Orthorhombic TaW3Ni2 from first principles

This crystal was built from W2Co (I4/mcm) by replacing Co by Ni, then replacing 25% of the W by Ta in an ordered pattern.

We optimised the atoms and lattice with plane-wave r2SCAN, keeping the symmetry. For comparison we relaxed it with the hybrid HSE06, PBEsol and the machine-learned potential MACE-MPA-0.

Computing times, on virtual CPUs of a shared AMD EPYC server
Method | k-points | One run
r2SCAN | 9×9×9 | 1.8 min on 1 CPU
PBEsol | 9×9×9 | 65 s on 1 CPU
HSE06 | 7×7×7 | 66 s on 4 CPUs
MACE-MPA-0 | n/a | under 1 s on 1 CPU
PBEsol+DMFT (w2dynamics) | 10×10×10 | not given
One run is the wall time to compute the 6-atom cell from scratch, at fixed geometry with those k-points, plus any analysis of its bands, orbitals and charges, which differs between methods. DMFT's k-points and times are for primitive cells, which can have fewer atoms, and one run covers its bands and all the iterations of its loop.

The properties listed below are for a state with no moment on Ni. HSE06 tends to make a metal's bands too wide and its moments too large, so a GGA is often nearer to measurement. The density of states is a broadened average over interpolated bands, and can be 20% or more from the value at the Fermi level itself.

Property | r2SCAN | HSE06 | PBEsol | MACE-MPA-0
Formation energy (eV/atom) | 0.014 | 0.109 | −0.027 | −0.030
Volume per atom (Å³) | 14.34 | 14.26 | 14.18 | 14.45
Bulk modulus (GPa) | n/a | n/a | 292 | 268
Density of states within 0.4 eV of E_F (states/eV per atom) | 0.83 | 0.59 | 0.88 | n/a
Shear modulus (GPa) | n/a | n/a | 141 | 74
Debye temperature from elasticity (K) | n/a | n/a | 400 | 295

It has no band gap in r2SCAN, and the states at the Fermi level are mainly W d and Ni d. It has none in HSE06 either. Dynamical mean-field theory (PBEsol+DMFT in w2dynamics; U = 8.5 eV and J = 0.93 eV on Ni d) describes the paramagnet at 600 K. Such results depend on U and J. The paramagnet is a Fermi liquid. It has a mass enhancement of 1.1 and no large unscreened d moment.

At 0 K, r2SCAN finds no imaginary vibration at the zone centre. Its r2SCAN energy of mixing from W2Ni and Ta2Ni in the I4/mcm structure is −11 meV/atom.

The crystal is orthorhombic (Fmm2). Its primitive cell in extended XYZ format, in Å:
6
Lattice="-2.9997 2.9997 2.3655 2.9997 -2.9997 2.3655 3.0325 3.0325 -2.3655" pbc="T T T"
Ni 0.002 0.002 3.548
Ni 0.002 0.002 1.183
Ta 3.985 0.986 0
W -0.95 2.049 2.365
W 2.059 0.967 2.365
W 0.967 2.059 0